Crystal record: NbW2Mo (Immm)

The starting structure is a calculated one, made by putting other elements into a structure from the Materials Project or the Crystallography Open Database and relaxing it with the learned potential PET-OMat.

Structure relaxed by r2SCAN in our DFT code. Also run on that structure: the hybrid HSE06 (our DFT code). Relaxed separately: PBEsol (our DFT code) and the machine-learned potential MACE-MPA-0.

Computing times, on virtual CPUs of a shared Intel Xeon server
Method | k-points | One run
r2SCAN (our DFT code) | 12×12×12 | 2.2 min on 1 CPU
r2SCAN (VASP) | 12×12×12 | not given
PBEsol (our DFT code) | 12×12×12 | 76 s on 1 CPU
MS0 (VASP) | 12×12×12 | not given
r2SCAN+SOC (our DFT code) | 12×12×12 | 2.6 min on 2 CPUs
HSE06 (our DFT code) | 11×11×11 | 69 s on 8 CPUs
HISS (our DFT code) | 11×11×11 | 73 s on 8 CPUs
MACE-MPA-0 | n/a | under 1 s on 1 CPU
One run is the wall time to compute the 4-atom cell from scratch, at fixed geometry with those k-points, plus any analysis of its bands, orbitals and charges, which differs between methods.

The Fermi velocity is from interpolated bands, which at times puts it 10 to 20% too low. HSE06 tends to make a metal's bands too wide and its moments too large, so a GGA is often nearer to measurement. The density of states is a broadened average over interpolated bands, and can be 20% or more from the value at the Fermi level itself.

The crystal is orthorhombic (Immm). Its primitive cell in extended XYZ format, in Å:
4
Lattice="-3.188 0 0 0 4.5 0 1.594 -2.25 -4.5377" pbc="T T T"
Nb 0 0 0
Mo -1.594 2.25 0
W 0 2.25 -2.238
W -1.594 0 -2.3

Property | r2SCAN | HSE06 | PBEsol | MACE-MPA-0
Formation energy (eV/atom) | −0.078 | n/a | −0.080 | −0.075
Volume per atom (Å³) | 16.27 | n/a | 15.98 | 16.46
Bulk modulus (GPa) | n/a | n/a | 277 | 315
Density of states at E_F (states/eV per atom) | 0.40 | 0.34 | 0.43 | n/a
Shear modulus (GPa) | n/a | n/a | 124 | 120
Debye temperature from elasticity (K) | n/a | n/a | 387 | 384
Highest phonon at Γ (cm⁻¹) | n/a | n/a | 273 | 269
Mean Fermi velocity (10⁵ m/s) | 7.8 | 8.8 | 7.7 | n/a

It has no band gap in r2SCAN, and the states at the Fermi level are mainly W d, Nb d and Mo d. It has none in HSE06 or HISS either.

At 0 K, PBEsol finds no imaginary vibration at the zone centre.